Relaxed structures: NiAl5

One point defect at a time was put into NiAl5: Ni-on-Al antisite (next to 10 Al and 2 Ni); Ni-on-Al antisite (next to 8 Al and 4 Ni). The perfect cell has 36 atoms. Its lattice was held, and the atoms relaxed.

A neutral Ni-on-Al antisite (next to 10 Al and 2 Ni) in NiAl5 (P2/m), 36-atom cell, relaxed in r2SCAN (VASP):
36
Lattice="-4.6901 0 6.5237 4.7765 0 6.5836 0 8.4076 0" pbc="T T T"
Al 0.74 2.811 1.236
Al 0.74 5.596 1.236
Al 0.799 0 1.384
Ni -0.047 1.433 3.296
Al -2.342 2.789 3.257
Al 2.371 2.799 3.273
Ni 0.042 4.204 3.291
Al -2.342 5.618 3.257
Al 2.371 5.608 3.273
Ni -0.047 6.975 3.296
Al -0.734 0 5.33
Al -0.729 2.792 5.33
Al -0.729 5.616 5.33
Al -3.274 1.326 5.438
Al 1.622 1.356 5.445
Al -3.171 4.204 5.441
Al -3.274 7.081 5.438
Al 1.622 7.051 5.445
Al 1.592 4.204 5.455
Ni 3.957 0 5.591
Al -1.549 1.414 7.603
Al 3.256 1.361 7.613
Al -1.5 4.204 7.623
Al 3.218 4.204 7.634
Al -1.549 6.994 7.603
Al 3.256 7.046 7.613
Al 0.756 0 7.786
Al 0.813 2.791 7.751
Al 0.813 5.616 7.751
Al 2.446 0 9.816
Ni 0.154 1.465 9.787
Ni 0.048 4.204 9.835
Ni 0.154 6.942 9.787
Al -1.894 0 9.92
Al -0.694 2.735 11.845
Al -0.694 5.673 11.845

A neutral Ni-on-Al antisite (next to 10 Al and 2 Ni) in NiAl5 (P2/m), 36-atom cell, relaxed in PBEsol (VASP):
36
Lattice="-4.7131 0 6.5245 4.8077 0 6.59 0 8.4447 0" pbc="T T T"
Al 0.732 2.826 1.254
Al 0.732 5.619 1.254
Al 0.815 0 1.46
Ni -0.114 1.462 3.288
Al 2.38 2.81 3.272
Ni 0.043 4.222 3.298
Al 2.38 5.634 3.272
Ni -0.114 6.983 3.288
Al -0.733 0 5.316
Al -0.73 2.804 5.326
Al -0.73 5.64 5.326
Al 1.632 1.353 5.428
Al 1.632 7.092 5.428
Al -3.302 1.326 5.455
Al -3.188 4.222 5.451
Al 1.596 4.222 5.453
Al -3.302 7.119 5.455
Ni 4 0 5.605
Al -1.557 1.422 7.601
Al 3.284 1.363 7.606
Al -1.498 4.222 7.631
Al 3.234 4.222 7.628
Al -1.557 7.022 7.601
Al 3.284 7.082 7.606
Al 0.757 0 7.796
Al 0.82 2.802 7.756
Al 0.82 5.643 7.756
Al 2.459 0 9.821
Ni 0.208 1.482 9.798
Al 2.45 2.805 9.848
Ni 0.061 4.222 9.841
Al 2.45 5.64 9.848
Ni 0.208 6.963 9.798
Al -1.791 0 9.932
Al -0.689 2.743 11.831
Al -0.689 5.701 11.831

A neutral Ni-on-Al antisite (next to 8 Al and 4 Ni) in NiAl5 (P2/m), 36-atom cell, relaxed in r2SCAN (VASP):
{"group": "P2/m", "cell": {"a": 8.035, "b": 8.408, "c": 8.134, "beta": 108.32}, "sites": [["Al", "1d", 0.5, 0, 0], ["Al", "2j", 0.5, 0.332, 0], ["Al", "2k", 0, 0.3248, 0.5], ["Al", "2m", 0.0273, 0, 0.8096], ["Al", "2m", 0.4927, 0, 0.6727], ["Al", "2n", 0.2485, 0.5, 0.0865], ["Al", "2n", 0.2486, 0.5, 0.4222], ["Al", "4o", 0.019, 0.3341, 0.8283], ["Al", "4o", 0.2404, 0.1649, 0.0864], ["Al", "4o", 0.2431, 0.1603, 0.4284], ["Al", "4o", 0.4886, 0.3321, 0.6699], ["Ni", "1c", 0, 0, 0.5], ["Ni", "2n", 0.2521, 0.5, 0.751], ["Ni", "4o", 0.2667, 0.1707, 0.7636]]}

A neutral Ni-on-Al antisite (next to 8 Al and 4 Ni) in NiAl5 (P2/m), 36-atom cell, relaxed in PBEsol (VASP):
{"group": "P2/m", "cell": {"a": 8.049, "b": 8.445, "c": 8.157, "beta": 108.04}, "sites": [["Al", "1d", 0.5, 0, 0], ["Al", "2j", 0.5, 0.3319, 0], ["Al", "2k", 0, 0.3244, 0.5], ["Al", "2m", 0.0301, 0, 0.8077], ["Al", "2m", 0.4926, 0, 0.6736], ["Al", "2n", 0.2484, 0.5, 0.0873], ["Al", "2n", 0.2488, 0.5, 0.423], ["Al", "4o", 0.021, 0.3343, 0.828], ["Al", "4o", 0.2389, 0.1647, 0.0868], ["Al", "4o", 0.243, 0.1595, 0.4297], ["Al", "4o", 0.4881, 0.332, 0.6702], ["Ni", "1c", 0, 0, 0.5], ["Ni", "2n", 0.253, 0.5, 0.7511], ["Ni", "4o", 0.2687, 0.1709, 0.7651]]}
